Relaxed structures: ZrTi3Si4

Biaxial strain was applied to ZrTi3Si4 in the (100) plane. Positive strain is tensile. Indices refer to the conventional cell of the ordered crystal (Pm). The atoms and the rest of the lattice relaxed, so that the only stress is the imposed one.

ZrTi3Si4 (Pm), -2.4% biaxial strain in the (100) plane, relaxed in PBE:
{"group": "Pm", "cell": {"a": 5.166, "b": 3.599, "c": 6.514, "beta": 90.61}, "sites": [["Si", "1a", 0.141, 0, 0.5414], ["Si", "1a", 0.3521, 0, 0.0493], ["Si", "1b", 0.6424, 0.5, 0.9689], ["Si", "1b", 0.8634, 0.5, 0.4421], ["Ti", "1a", 0.8779, 0, 0.1709], ["Ti", "1b", 0.1227, 0.5, 0.8286], ["Ti", "1b", 0.3738, 0.5, 0.3266], ["Zr", "1a", 0.6267, 0, 0.6722]]}

ZrTi3Si4 (Pm), -1.2% biaxial strain in the (100) plane, relaxed in PBE:
{"group": "Pm", "cell": {"a": 5.131, "b": 3.643, "c": 6.594, "beta": 90.61}, "sites": [["Si", "1a", 0.1419, 0, 0.5401], ["Si", "1a", 0.3513, 0, 0.0488], ["Si", "1b", 0.6433, 0.5, 0.9689], ["Si", "1b", 0.8624, 0.5, 0.4432], ["Ti", "1a", 0.8754, 0, 0.1733], ["Ti", "1b", 0.1245, 0.5, 0.8267], ["Ti", "1b", 0.3728, 0.5, 0.3247], ["Zr", "1a", 0.6283, 0, 0.6744]]}

ZrTi3Si4 (Pm), +1.2% biaxial strain in the (100) plane, relaxed in PBE:
{"group": "Pm", "cell": {"a": 5.068, "b": 3.732, "c": 6.754, "beta": 90.62}, "sites": [["Si", "1a", 0.1438, 0, 0.5373], ["Si", "1a", 0.3495, 0, 0.0475], ["Si", "1b", 0.6453, 0.5, 0.9693], ["Si", "1b", 0.8604, 0.5, 0.4456], ["Ti", "1a", 0.8711, 0, 0.178], ["Ti", "1b", 0.1277, 0.5, 0.8228], ["Ti", "1b", 0.371, 0.5, 0.3206], ["Zr", "1a", 0.6312, 0, 0.679]]}

ZrTi3Si4 (Pm), +2.4% biaxial strain in the (100) plane, relaxed in PBE:
{"group": "Pm", "cell": {"a": 5.036, "b": 3.776, "c": 6.834, "beta": 90.63}, "sites": [["Si", "1a", 0.1449, 0, 0.5358], ["Si", "1a", 0.3485, 0, 0.0467], ["Si", "1b", 0.6464, 0.5, 0.9697], ["Si", "1b", 0.8594, 0.5, 0.4469], ["Ti", "1a", 0.8692, 0, 0.1804], ["Ti", "1b", 0.129, 0.5, 0.8207], ["Ti", "1b", 0.3701, 0.5, 0.3184], ["Zr", "1a", 0.6326, 0, 0.6815]]}

ZrTi3Si4 (Pm), +2.4% biaxial strain in the (100) plane, other dimensions held, relaxed in PBE:
{"group": "Pm", "cell": {"a": 5.099, "b": 3.776, "c": 6.834, "beta": 90.63}, "sites": [["Si", "1a", 0.1439, 0, 0.5371], ["Si", "1a", 0.3494, 0, 0.0473], ["Si", "1b", 0.6456, 0.5, 0.969], ["Si", "1b", 0.8601, 0.5, 0.4461], ["Ti", "1a", 0.8704, 0, 0.1788], ["Ti", "1b", 0.1282, 0.5, 0.8222], ["Ti", "1b", 0.3707, 0.5, 0.3198], ["Zr", "1a", 0.6316, 0, 0.6797]]}
